Relaxed structures: V2O5

In V2O5, every V atom was replaced by Nb or Ta. Each began in the structure of V2O5, and the atoms and the lattice relaxed within its symmetry.

Nb2O5 (P21/m), relaxed in PBE+D3(BJ):
{"group": "P2_1/m", "cell": {"a": 6.691, "b": 3.809, "c": 7.089, "beta": 90.15}, "sites": [["Nb", "2e", 0.1973, 0.25, 0.8978], ["Nb", "2e", 0.2675, 0.75, 0.301], ["O", "2e", 0.0311, 0.25, 0.6882], ["O", "2e", 0.1431, 0.75, 0.9673], ["O", "2e", 0.254, 0.25, 0.2034], ["O", "2e", 0.3265, 0.75, 0.5364], ["O", "2e", 0.454, 0.25, 0.824]]}

Ta2O5 (P21/m), relaxed in PBE+D3(BJ) (doubtful):
{"group": "P2_1/m", "cell": {"a": 6.703, "b": 3.814, "c": 6.903, "beta": 90.42}, "sites": [["O", "2e", 0.0292, 0.75, 0.3183], ["O", "2e", 0.1429, 0.25, 0.034], ["O", "2e", 0.2509, 0.75, 0.7949], ["O", "2e", 0.3244, 0.25, 0.4486], ["O", "2e", 0.4602, 0.75, 0.1756], ["Ta", "2e", 0.1989, 0.75, 0.1053], ["Ta", "2e", 0.267, 0.25, 0.6942]]}

Ta2O5 (P21/m), held on the lattice of V2O5, relaxed in PBE+D3(BJ):
{"group": "P2_1/m", "cell": {"a": 6.316, "b": 3.547, "c": 7.27, "beta": 90.03}, "sites": [["O", "2e", 0.0376, 0.75, 0.3274], ["O", "2e", 0.1351, 0.25, 0.0219], ["O", "2e", 0.2482, 0.75, 0.7826], ["O", "2e", 0.3418, 0.25, 0.4353], ["O", "2e", 0.471, 0.75, 0.1631], ["Ta", "2e", 0.1938, 0.75, 0.1123], ["Ta", "2e", 0.2762, 0.25, 0.6709]]}
